Relaxed structures: RuAgCu2

Films of RuAgCu2 with (11-20) faces were cut to different thicknesses. Each has the bulk's composition, and bare surfaces. The in-plane lattice was held at the bulk's, and all atoms relaxed.

RuAgCu2 (P3m1), spin-polarized, relaxed in PBEsol:
{"group": "P3m1", "cell": {"a": 2.652, "c": 8.768}, "sites": [["Ag", "1c", "2/3", "1/3", 0.3842], ["Cu", "1b", "1/3", "2/3", 0.6406], ["Cu", "1c", "2/3", "1/3", 0.8677], ["Ru", "1b", "1/3", "2/3", 0.1075]]}

RuAgCu2 (P3m1), spin-polarized, relaxed in r2SCAN (doubtful):
{"group": "P3m1", "cell": {"a": 2.679, "c": 8.817}, "sites": [["Ag", "1c", "2/3", "1/3", 0.3848], ["Cu", "1b", "1/3", "2/3", 0.6415], ["Cu", "1c", "2/3", "1/3", 0.8666], ["Ru", "1b", "1/3", "2/3", 0.1071]]}

The (11-20) surface of RuAgCu2 (P3m1), 4.0 Å film, spin-polarized, relaxed in PBEsol:
12
Lattice="8.7684 0 0 0 4.5926 0 0 0 15.6515" pbc="T T F"
Ag 5.428 3.843 6.368
Cu 3.163 0.732 6.646
Cu 1.141 3.898 6.642
Ru 7.795 0.673 6.69
Cu 1.206 1.647 7.826
Ag 5.347 1.563 7.826
Ru 7.79 2.969 7.826
Cu 3.212 3.084 7.826
Cu 3.163 0.732 9.006
Ru 7.795 0.673 8.961
Cu 1.141 3.898 9.009
Ag 5.428 3.843 9.283

The (11-20) surface of RuAgCu2 (P3m1), 4.0 Å film, spin-polarized, relaxed in r2SCAN (doubtful):
12
Lattice="8.8174 0 0 0 4.6399 0 0 0 15.6515" pbc="T T F"
Ag 5.421 3.888 6.356
Cu 3.173 0.751 6.644
Cu 1.178 3.938 6.647
Ru 7.851 0.653 6.684
Ag 5.384 1.586 7.826
Cu 1.212 1.671 7.826
Ru 7.838 3.006 7.826
Cu 3.224 3.114 7.826
Ru 7.851 0.653 8.968
Cu 3.173 0.751 9.007
Cu 1.178 3.938 9.005
Ag 5.421 3.888 9.296

The (11-20) surface of RuAgCu2 (P3m1), 5.3 Å film, spin-polarized, relaxed in PBEsol:
16
Lattice="8.7684 0 0 0 4.5926 0 0 0 16.9773" pbc="T T F"
Ag 5.382 3.865 6.314
Cu 3.152 0.726 6.74
Cu 1.178 3.888 6.729
Ru 7.857 0.64 6.881
Ru 7.714 2.961 7.629
Ag 5.38 1.56 7.716
Cu 1.186 1.645 7.802
Cu 3.224 3.085 7.795
Cu 3.224 0.789 9.182
Cu 1.186 3.941 9.175
Ru 7.714 0.665 9.348
Ag 5.38 3.857 9.261
Ru 7.857 2.936 10.096
Cu 1.178 1.592 10.248
Cu 3.152 3.022 10.237
Ag 5.382 1.569 10.663

The (11-20) surface of RuAgCu2 (P3m1), 5.3 Å film, spin-polarized, relaxed in r2SCAN (doubtful):
16
Lattice="8.8174 0 0 0 4.6399 0 0 0 16.9773" pbc="T T F"
Ag 5.394 3.937 6.295
Cu 3.186 0.743 6.722
Cu 1.207 3.973 6.741
Ru 7.831 0.58 7.061
Ru 7.83 2.911 7.511
Ag 5.379 1.623 7.717
Cu 1.221 1.653 7.762
Cu 3.22 3.139 7.794
Cu 3.22 0.819 9.183
Cu 1.221 3.973 9.216
Ag 5.379 3.943 9.26
Ru 7.83 0.591 9.467
Ru 7.831 2.9 9.916
Cu 1.207 1.653 10.236
Cu 3.186 3.063 10.255
Ag 5.394 1.617 10.682

The (11-20) surface of RuAgCu2 (P3m1), 6.6 Å film, spin-polarized, relaxed in PBEsol:
20
Lattice="8.7684 0 0 0 4.5926 0 0 0 18.303" pbc="T T F"
Ag 5.37 3.856 6.269
Cu 3.154 0.715 6.738
Cu 1.195 3.878 6.728
Ru 7.8 0.581 6.769
Ag 5.376 1.569 7.668
Cu 1.179 1.606 7.824
Ru 7.796 2.994 7.756
Cu 3.207 3.069 7.869
Cu 3.178 0.804 9.152
Ru 7.779 0.869 9.152
Cu 1.12 3.858 9.152
Ag 5.453 3.858 9.152
Cu 3.207 3.069 10.434
Cu 1.179 1.606 10.479
Ru 7.796 2.994 10.547
Ag 5.376 1.569 10.635
Ru 7.8 0.581 11.534
Cu 3.154 0.715 11.565
Cu 1.195 3.878 11.575
Ag 5.37 3.856 12.034

The (11-20) surface of RuAgCu2 (P3m1), 8.0 Å film, spin-polarized, relaxed in PBEsol:
24
Lattice="8.7684 0 0 0 4.5926 0 0 0 19.6288" pbc="T T F"
Ag 5.412 3.861 6.257
Cu 3.142 0.682 6.78
Ru 7.804 0.663 6.776
Cu 1.155 3.895 6.786
Ag 5.362 1.574 7.631
Ru 7.783 2.975 7.759
Cu 1.183 1.612 7.861
Cu 3.195 3.052 7.885
Ag 5.426 3.853 9.109
Ru 7.806 0.741 9.174
Cu 3.191 0.802 9.212
Cu 1.151 3.846 9.218
Cu 1.151 1.549 10.411
Cu 3.191 3.098 10.417
Ag 5.426 1.557 10.52
Ru 7.806 3.037 10.455
Cu 3.195 0.756 11.744
Cu 1.183 3.908 11.767
Ru 7.783 0.679 11.87
Ag 5.362 3.87 11.998
Cu 1.155 1.599 12.843
Cu 3.142 2.979 12.848
Ru 7.804 2.959 12.852
Ag 5.412 1.565 13.371

The (11-20) surface of RuAgCu2 (P3m1), 8.0 Å film, spin-polarized, relaxed in r2SCAN (doubtful):
24
Lattice="8.8174 0 0 0 4.6399 0 0 0 19.6288" pbc="T T F"
Ag 5.419 3.906 6.226
Cu 3.157 0.698 6.783
Ru 7.861 0.664 6.755
Cu 1.182 3.954 6.8
Ag 5.406 1.593 7.603
Ru 7.83 3.022 7.739
Cu 1.179 1.645 7.846
Cu 3.209 3.074 7.881
Ag 5.434 3.891 9.104
Ru 7.851 0.71 9.199
Cu 3.199 0.804 9.2
Cu 1.176 3.878 9.226
Cu 1.176 1.558 10.403
Ru 7.851 3.03 10.43
Cu 3.199 3.124 10.429
Ag 5.434 1.571 10.525
Cu 3.209 0.754 11.747
Cu 1.179 3.965 11.783
Ru 7.83 0.703 11.89
Ag 5.406 3.913 12.025
Cu 1.182 1.634 12.829
Cu 3.157 3.018 12.846
Ru 7.861 2.984 12.874
Ag 5.419 1.586 13.403
